Orthorhombic Mo3Fe3Ge2 from first principles

The starting structure is that of Mn3Ge (Pm-3m), with Mn replaced by equal parts of Mo and Fe in one ordered arrangement.

The geometry is from PBE (VASP, 500 eV cutoff) under symmetry constraints. Single-point runs followed with rSCAN (VASP) and all-electron LDA (FLEUR).

Computing times, on virtual CPUs of a shared server
Method | k-points | One run
PBE (VASP) | 10×9×4 | not given
LDA (FLEUR) | 10×9×4 | 12 min on 8 CPUs
rSCAN (VASP) | 10×9×4 | not given
One run is the wall time to compute the 8-atom cell from scratch, at fixed geometry with those k-points, plus any analysis of its bands, orbitals and charges, which differs between methods.

A machine-learned potential finds that this structure, once disturbed, distorts and gains at least 6 meV per atom. The density of states is a broadened average over interpolated bands, and can be 20% or more from the value at the Fermi level itself. Bulk Mo3Fe3Ge2 was computed with parallel spins. At its relaxed geometry under PBE, one antiparallel start ends about 45 meV per magnetic atom higher, and no other order was tried. The k-mesh alone can make changes of about 3% in the density of states, so its trend here is hardly resolved.

The crystal is orthorhombic (Pmmm). Its primitive cell in extended XYZ format, in Å:
8
Lattice="3.3403 0 0 0 0 -4.0735 0 8.1519 0" pbc="T T T"
Fe 1.67 0 0
Fe 0 0 -2.037
Fe 1.67 4.076 0
Ge 0 6.107 0
Ge 0 2.045 0
Mo 1.67 6.167 -2.037
Mo 1.67 1.985 -2.037
Mo 0 4.076 -2.037

In PBE it is unstable against its elements.

Formation energy (eV/atom): PBE gives 0.047
Spin moment per atom (μB): PBE gives 0.75, rSCAN gives 0.93, LDA gives 0.67
Volume per atom (Å³): PBE gives 13.87
Density of states at E_F (states/eV per atom): PBE gives 0.85, rSCAN gives 0.63, LDA gives 0.98

It has no band gap in PBE, and the states at the Fermi level are mainly Fe d and Mo d. The machine-learned potential SevenNet-l3i5 has no result, as it relaxes the parent to another structure.